Computed properties of MgCdMn2O4 (Pm)

MgCdMn2O4 was modelled from MgCdZn2O4 (Pm; itself made from ZnO by substitution) by replacing Zn by Mn.

We optimised the atoms and lattice with plane-wave PBEsol in VASP, keeping the symmetry. For comparison we relaxed it with the machine-learned potential MACE-MPA-0.

Computing times, on virtual CPUs of a shared server
Method | k-points | One run
PBEsol (VASP) | 7×12×7 | 2.6 min on 16 CPUs
MACE-MPA-0 | n/a | under 1 s on 1 CPU
One run is the wall time to compute the 8-atom cell from scratch, at fixed geometry with those k-points, plus any analysis of its bands, orbitals and charges, which differs between methods.

The density of states is a broadened average over interpolated bands, and can be 20% or more from the value at the Fermi level itself. PBEsol often misses the gap of magnetic compounds like this one. The formation energy's elemental references include antiferromagnetic fcc Mn. The spins were started parallel, and another order may lie lower.

{"space_group": "Pm (No. 6)", "abc_angstrom": [5.474, 3.381, 5.824], "angles": [90, 90.26, 90], "sites": [["O", "1b", 0.1249, 0.5, 0.1603], ["O", "1a", 0.6373, 0, 0.3095], ["O", "1a", 0.0851, 0, 0.6728], ["O", "1b", 0.6362, 0.5, 0.8558], ["Mg", "1b", 0.9946, 0.5, 0.8366], ["Mn", "1b", 0.4998, 0.5, 0.1711], ["Mn", "1a", 0.0098, 0, 0.3313], ["Cd", "1a", 0.4911, 0, 0.6625]]}

Property | PBEsol | MACE-MPA-0
Formation energy (eV/atom) | −1.537 | n/a
Spin moment per atom (μB) | 1.24 | n/a
Volume per atom (Å³) | 13.47 | 14.32
Bulk modulus (GPa) | n/a | 94
Density of states at E_F (states/eV per atom) | 0.12 | n/a

It has no band gap in PBEsol, and the states at the Fermi level are mainly Mn d and O p.

At 0 K, MACE-MPA-0 finds no imaginary vibration in a supercell of 16 atoms.